TaSn2PtSe8 (P3m1)

The starting structure is that of SnSe2 (P-3m1), with 1/4 of the Sn replaced by Ta and 1/4 of the Sn replaced by Pt in one ordered arrangement.

Our DFT code relaxed the cell in r2SCAN+rVV10, with our DFT code's soft PAW datasets, plane waves to 500 eV, Gaussian smearing of 0.1 eV. A copy was also relaxed with rVV10 (our DFT code).

Computing times, on virtual CPUs of a shared AMD EPYC server
Method | k-points | One run
r2SCAN+rVV10 (our DFT code) | 9×9×1 | 75 s on 1 CPU
r2SCAN+rVV10 (VASP) | 9×9×1 | not given
rVV10 (our DFT code) | 9×9×1 | 52 s on 1 CPU
MS1 (VASP) | 9×9×1 | not given
r2SCAN+rVV10 (VASP, second run) | 9×9×1 | not given
HSE06 (our DFT code) | 9×9×1 | 77 s on 6 CPUs
HSE12s (our DFT code) | 9×9×1 | 87 s on 6 CPUs
One run is the wall time to compute the 12-atom cell from scratch, at fixed geometry with those k-points, plus any analysis of its bands, orbitals and charges, which differs between methods.

The density of states is a broadened average over interpolated bands, and can be 20% or more from the value at the Fermi level itself.

The crystal is trigonal (P3m1). Its primitive cell in POSCAR format:
TaSn2PtSe8
1.0
3.7163 0 0
-1.8582 3.2184 0
0 0 24.2361
Se Sn Ta Pt
8 2 1 1
Direct
0.6667 0.3333 0.1874
0.3333 0.6667 0.0573
0.6667 0.3333 0.4454
0.3333 0.6667 0.3205
0.6667 0.3333 0.6928
0.3333 0.6667 0.572
0.6667 0.3333 0.9241
0.3333 0.6667 0.8005
0 0 0.9908
0 0 0.2539
0 0 0.5087
0 0 0.7466

Property | r2SCAN+rVV10 | rVV10
Formation energy (eV/atom) | −0.527 | −0.383
Bulk modulus (GPa) | n/a | 40
Density of states within 0.4 eV of E_F (states/eV per atom) | 0.20 | 0.29
Shear modulus (GPa) | n/a | 21

At 0 K, rVV10 finds no imaginary vibration at the zone centre.